Relaxed structures: InCuO

In InCuO, every Cu atom was replaced by Ag or Au. Each began in the structure of InCuO, and the atoms and the lattice relaxed within its symmetry.

InCuO (Cmme), unstable to distortion according to a learned potential, relaxed in r2SCAN+D3(BJ) (GPAW):
{"group": "Cmme", "cell": {"a": 5.851, "b": 8.443, "c": 4.149}, "sites": [["Cu", "4f", 0.25, 0.25, 0.5], ["In", "4c", 0, 0, 0], ["O", "4g", 0, 0.25, 0.7639]]}

InCuO (Cmme), unstable to distortion according to a learned potential, relaxed in PBE (SIESTA):
{"group": "Cmme", "cell": {"a": 6.075, "b": 8.518, "c": 4.319}, "sites": [["Cu", "4f", 0.25, 0.25, 0.5], ["In", "4c", 0, 0, 0], ["O", "4g", 0, 0.25, 0.7447]]}

InAgO (Cmme), unstable to distortion according to a learned potential, relaxed in PBEsol (VASP):
{"group": "Cmme", "cell": {"a": 6.899, "b": 8.68, "c": 3.578}, "sites": [["Ag", "4f", 0.25, 0.25, 0.5], ["In", "4c", 0, 0, 0], ["O", "4g", 0, 0.25, 0.8385]]}

InAgO (Cmme), unstable to distortion according to a learned potential, relaxed in PBE (SIESTA) (doubtful: it relaxed to a cell whose proportions differ from the given one's by over 8%):
{"group": "Cmme", "cell": {"a": 6.776, "b": 8.809, "c": 3.99}, "sites": [["Ag", "4f", 0.25, 0.25, 0.5], ["In", "4c", 0, 0, 0], ["O", "4g", 0, 0.25, 0.8278]]}

InAuO (Cmme), relaxed in r2SCAN+D3(BJ) (GPAW):
{"group": "Cmme", "cell": {"a": 6.127, "b": 8.458, "c": 4.593}, "sites": [["Au", "4f", 0.25, 0.25, 0.5], ["In", "4c", 0, 0, 0], ["O", "4g", 0, 0.25, 0.7948]]}

InAuO (Cmme), relaxed in PBE (SIESTA):
{"group": "Cmme", "cell": {"a": 6.427, "b": 8.605, "c": 4.674}, "sites": [["Au", "4f", 0.25, 0.25, 0.5], ["In", "4c", 0, 0, 0], ["O", "4g", 0, 0.25, 0.7741]]}
